Relaxed structures: Sn2S2SeTe

Biaxial strain was applied to Sn2S2SeTe in the (0001) plane. Positive strain is tensile. Indices refer to the conventional cell of the ordered crystal (P3m1). The atoms and the rest of the lattice relaxed, so that the only stress is the imposed one.

Sn2S2SeTe (P3m1), relaxed in LDA (CP2K):
{"group": "P3m1", "cell": {"a": 3.765, "c": 11.957}, "sites": [["S", "1a", 0, 0, 0.5156], ["S", "1c", "2/3", "1/3", 0.7547], ["Se", "1a", 0, 0, 0.9734], ["Sn", "1b", "1/3", "2/3", 0.6356], ["Sn", "1c", "2/3", "1/3", 0.1054], ["Te", "1b", "1/3", "2/3", 0.2652]]}

Sn2S2SeTe (P3m1), -0.75% biaxial strain in the (0001) plane, relaxed in PBE+D3(BJ) (VASP):
{"group": "P3m1", "cell": {"a": 3.764, "c": 12.251}, "sites": [["S", "1a", 0, 0, 0.5142], ["S", "1c", "2/3", "1/3", 0.7518], ["Se", "1a", 0, 0, 0.9755], ["Sn", "1b", "1/3", "2/3", 0.6336], ["Sn", "1c", "2/3", "1/3", 0.1074], ["Te", "1b", "1/3", "2/3", 0.2675]]}

Sn2S2SeTe (P3m1), -0.75% biaxial strain in the (0001) plane, relaxed in LDA (CP2K):
{"group": "P3m1", "cell": {"a": 3.736, "c": 12.045}, "sites": [["S", "1a", 0, 0, 0.5158], ["S", "1c", "2/3", "1/3", 0.7546], ["Se", "1a", 0, 0, 0.9736], ["Sn", "1b", "1/3", "2/3", 0.6356], ["Sn", "1c", "2/3", "1/3", 0.1051], ["Te", "1b", "1/3", "2/3", 0.2654]]}

Sn2S2SeTe (P3m1), +0.75% biaxial strain in the (0001) plane, relaxed in PBE+D3(BJ) (VASP):
{"group": "P3m1", "cell": {"a": 3.821, "c": 12.095}, "sites": [["S", "1a", 0, 0, 0.5142], ["S", "1c", "2/3", "1/3", 0.7517], ["Se", "1a", 0, 0, 0.9757], ["Sn", "1b", "1/3", "2/3", 0.6336], ["Sn", "1c", "2/3", "1/3", 0.108], ["Te", "1b", "1/3", "2/3", 0.2669]]}

Sn2S2SeTe (P3m1), +0.75% biaxial strain in the (0001) plane, relaxed in LDA (CP2K):
{"group": "P3m1", "cell": {"a": 3.793, "c": 11.866}, "sites": [["S", "1a", 0, 0, 0.5154], ["S", "1c", "2/3", "1/3", 0.7549], ["Se", "1a", 0, 0, 0.9732], ["Sn", "1b", "1/3", "2/3", 0.6358], ["Sn", "1c", "2/3", "1/3", 0.1057], ["Te", "1b", "1/3", "2/3", 0.265]]}

Sn2S2SeTe (P3m1), +1.5% biaxial strain in the (0001) plane, relaxed in PBE+D3(BJ) (VASP):
{"group": "P3m1", "cell": {"a": 3.85, "c": 12.015}, "sites": [["S", "1a", 0, 0, 0.5143], ["S", "1c", "2/3", "1/3", 0.7517], ["Se", "1a", 0, 0, 0.9754], ["Sn", "1b", "1/3", "2/3", 0.6338], ["Sn", "1c", "2/3", "1/3", 0.108], ["Te", "1b", "1/3", "2/3", 0.2667]]}

Sn2S2SeTe (P3m1), +1.5% biaxial strain in the (0001) plane, relaxed in LDA (CP2K):
{"group": "P3m1", "cell": {"a": 3.821, "c": 11.776}, "sites": [["S", "1a", 0, 0, 0.5155], ["S", "1c", "2/3", "1/3", 0.7553], ["Se", "1a", 0, 0, 0.9726], ["Sn", "1b", "1/3", "2/3", 0.636], ["Sn", "1c", "2/3", "1/3", 0.1057], ["Te", "1b", "1/3", "2/3", 0.2649]]}

Sn2S2SeTe (P3m1), +1.5% biaxial strain in the (0001) plane, other dimensions held, relaxed in PBE+D3(BJ) (VASP):
{"group": "P3m1", "cell": {"a": 3.85, "c": 12.174}, "sites": [["S", "1a", 0, 0, 0.5155], ["S", "1c", "2/3", "1/3", 0.75], ["Se", "1a", 0, 0, 0.9774], ["Sn", "1b", "1/3", "2/3", 0.6334], ["Sn", "1c", "2/3", "1/3", 0.1083], ["Te", "1b", "1/3", "2/3", 0.2653]]}

Sn2S2SeTe (P3m1), +1.5% biaxial strain in the (0001) plane, other dimensions held, relaxed in LDA (CP2K):
{"group": "P3m1", "cell": {"a": 3.821, "c": 11.957}, "sites": [["S", "1a", 0, 0, 0.5174], ["S", "1c", "2/3", "1/3", 0.7537], ["Se", "1a", 0, 0, 0.9745], ["Sn", "1b", "1/3", "2/3", 0.636], ["Sn", "1c", "2/3", "1/3", 0.1056], ["Te", "1b", "1/3", "2/3", 0.2628]]}
